Relaxed structures: Zr4Hf3N7

Biaxial strain was applied to Zr4Hf3N7 in the (001) plane. Positive strain is tensile. Indices refer to the conventional cell of the ordered crystal (C2/m). On the cubic axes of the simpler crystal in which Zr and Hf aren't told apart, (001) is of the type {331}. The atoms and the rest of the lattice relaxed, so that the only stress is the imposed one.

Zr4Hf3N7 (C2/m), relaxed in r2SCAN (VASP):
{"group": "C2/m", "cell": {"a": 14.051, "b": 3.217, "c": 7.908, "beta": 112.18}, "sites": [["Hf", "2d", 0, 0.5, 0.5], ["Hf", "4i", 0.1408, 0.5, 0.9287], ["N", "2b", 0, 0.5, 0], ["N", "4i", 0.0717, 0, 0.7131], ["N", "4i", 0.1384, 0.5, 0.4325], ["N", "4i", 0.2161, 0, 0.1324], ["Zr", "4i", 0.074, 0, 0.2147], ["Zr", "4i", 0.2182, 0, 0.6426]]}

Zr4Hf3N7 (C2/m), +1% biaxial strain in the (001) plane, relaxed in r2SCAN (VASP):
{"group": "C2/m", "cell": {"a": 14.192, "b": 3.249, "c": 7.865, "beta": 112.41}, "sites": [["Hf", "2d", 0, 0.5, 0.5], ["Hf", "4i", 0.1409, 0.5, 0.929], ["N", "2b", 0, 0.5, 0], ["N", "4i", 0.0716, 0, 0.713], ["N", "4i", 0.1381, 0.5, 0.4325], ["N", "4i", 0.2162, 0, 0.1325], ["Zr", "4i", 0.074, 0, 0.2146], ["Zr", "4i", 0.2183, 0, 0.6423]]}

Zr4Hf3N7 (C2/m), +1% biaxial strain in the (001) plane, relaxed in PBEsol (VASP):
{"group": "C2/m", "cell": {"a": 14.092, "b": 3.231, "c": 7.805, "beta": 112.27}, "sites": [["Hf", "2d", 0, 0.5, 0.5], ["Hf", "4i", 0.1412, 0.5, 0.9284], ["N", "2b", 0, 0.5, 0], ["N", "4i", 0.0716, 0, 0.7132], ["N", "4i", 0.1396, 0.5, 0.4314], ["N", "4i", 0.2155, 0, 0.1344], ["Zr", "4i", 0.0731, 0, 0.2145], ["Zr", "4i", 0.217, 0, 0.6427]]}

Zr4Hf3N7 (C2/m), +2% biaxial strain in the (001) plane, relaxed in r2SCAN (VASP):
{"group": "C2/m", "cell": {"a": 14.332, "b": 3.281, "c": 7.824, "beta": 112.67}, "sites": [["Hf", "2d", 0, 0.5, 0.5], ["Hf", "4i", 0.1409, 0.5, 0.9294], ["N", "2b", 0, 0.5, 0], ["N", "4i", 0.0715, 0, 0.7129], ["N", "4i", 0.1379, 0.5, 0.4325], ["N", "4i", 0.2163, 0, 0.1326], ["Zr", "4i", 0.074, 0, 0.2145], ["Zr", "4i", 0.2184, 0, 0.642]]}

Zr4Hf3N7 (C2/m), +2% biaxial strain in the (001) plane, relaxed in PBEsol (VASP):
{"group": "C2/m", "cell": {"a": 14.231, "b": 3.263, "c": 7.76, "beta": 112.49}, "sites": [["Hf", "2d", 0, 0.5, 0.5], ["Hf", "4i", 0.1413, 0.5, 0.9286], ["N", "2b", 0, 0.5, 0], ["N", "4i", 0.0716, 0, 0.7131], ["N", "4i", 0.1395, 0.5, 0.4314], ["N", "4i", 0.2156, 0, 0.1345], ["Zr", "4i", 0.0731, 0, 0.2145], ["Zr", "4i", 0.2171, 0, 0.6425]]}

Zr4Hf3N7 (C2/m), +3% biaxial strain in the (001) plane, relaxed in r2SCAN (VASP):
{"group": "C2/m", "cell": {"a": 14.473, "b": 3.313, "c": 7.788, "beta": 112.93}, "sites": [["Hf", "2d", 0, 0.5, 0.5], ["Hf", "4i", 0.141, 0.5, 0.9297], ["N", "2b", 0, 0.5, 0], ["N", "4i", 0.0714, 0, 0.7128], ["N", "4i", 0.1377, 0.5, 0.4325], ["N", "4i", 0.2163, 0, 0.1326], ["Zr", "4i", 0.0741, 0, 0.2146], ["Zr", "4i", 0.2185, 0, 0.6419]]}

Zr4Hf3N7 (C2/m), +3% biaxial strain in the (001) plane, relaxed in PBEsol (VASP):
{"group": "C2/m", "cell": {"a": 14.371, "b": 3.295, "c": 7.72, "beta": 112.73}, "sites": [["Hf", "2d", 0, 0.5, 0.5], ["Hf", "4i", 0.1413, 0.5, 0.9288], ["N", "2b", 0, 0.5, 0], ["N", "4i", 0.0715, 0, 0.7131], ["N", "4i", 0.1394, 0.5, 0.4315], ["N", "4i", 0.2156, 0, 0.1345], ["Zr", "4i", 0.0731, 0, 0.2145], ["Zr", "4i", 0.2171, 0, 0.6424]]}

Zr4Hf3N7 (C2/m), +3% biaxial strain in the (001) plane, other dimensions held, relaxed in r2SCAN (VASP):
{"group": "C2/m", "cell": {"a": 14.473, "b": 3.313, "c": 7.942, "beta": 112.78}, "sites": [["Hf", "2d", 0, 0.5, 0.5], ["Hf", "4i", 0.141, 0.5, 0.9298], ["N", "2b", 0, 0.5, 0], ["N", "4i", 0.0714, 0, 0.7129], ["N", "4i", 0.1374, 0.5, 0.4327], ["N", "4i", 0.2163, 0, 0.1319], ["Zr", "4i", 0.0742, 0, 0.2146], ["Zr", "4i", 0.2186, 0, 0.6418]]}

Zr4Hf3N7 (C2/m), +3% biaxial strain in the (001) plane, other dimensions held, relaxed in PBEsol (VASP):
{"group": "C2/m", "cell": {"a": 14.371, "b": 3.295, "c": 7.886, "beta": 112.67}, "sites": [["Hf", "2d", 0, 0.5, 0.5], ["Hf", "4i", 0.1412, 0.5, 0.9289], ["N", "2b", 0, 0.5, 0], ["N", "4i", 0.0716, 0, 0.7131], ["N", "4i", 0.1392, 0.5, 0.4316], ["N", "4i", 0.2156, 0, 0.1339], ["Zr", "4i", 0.0731, 0, 0.2145], ["Zr", "4i", 0.2173, 0, 0.6423]]}
